Relaxed structures: Ba2CaMoO6

The amount of F in Ba2CaMoO6 was varied, by putting it in place of one O atom (6-fold site) in cells of 20 and 10 atoms. In each cell the atoms and the lattice relaxed.

F substituting for O (6-fold site) in Ba2CaMoO6 (I4/m), 8.33% F, relaxed in LDA (VASP):
20
Lattice="0.0239 5.8774 -0.0233 5.8271 0.0239 -0.0033 0.0047 0.0334 -8.2863" pbc="T T T"
Mo 2.927 2.983 -8.289
O 4.276 4.361 -8.148
O 1.555 4.309 -8.024
O 3.02 2.695 -6.393
Ba 5.826 3.016 -6.235
Ba 2.934 5.91 -6.24
F 5.728 0.35 -6.124
O 1.35 4.583 -4.516
O 4.516 4.578 -4.38
Ca 2.921 2.97 -4.169
O 1.333 1.351 -4.048
Mo 0.032 5.859 -4.013
O 4.492 1.348 -3.93
O 0.12 5.574 -2.214
Ba 2.926 0.033 -2.005
Ba 0.019 2.89 -2.003
O 2.836 3.224 -1.918
O 4.297 1.61 -0.265
O 1.576 1.562 -0.145
Ca 0.025 5.864 -0.029

F substituting for O (6-fold site) in Ba2CaMoO6 (I4/m), 16.7% F, spin-polarized, relaxed in LDA (VASP):
10
Lattice="0.0608 -5.8442 -0.0192 -5.8442 0.0608 0.0192 2.9664 -2.9664 -4.2308" pbc="T T T"
Mo 0.036 -5.838 -4.067
O 1.43 -7.231 -3.858
O -0.149 -5.652 -2.235
Ba -2.915 -5.839 -2.005
F -2.704 -3.097 -2.038
Ba 0.037 -2.887 -2.005
O -4.205 -4.213 -0.202
O -1.588 -1.596 -0.202
O -4.297 -1.504 -0.204
Ca 0.026 -5.827 -0.036
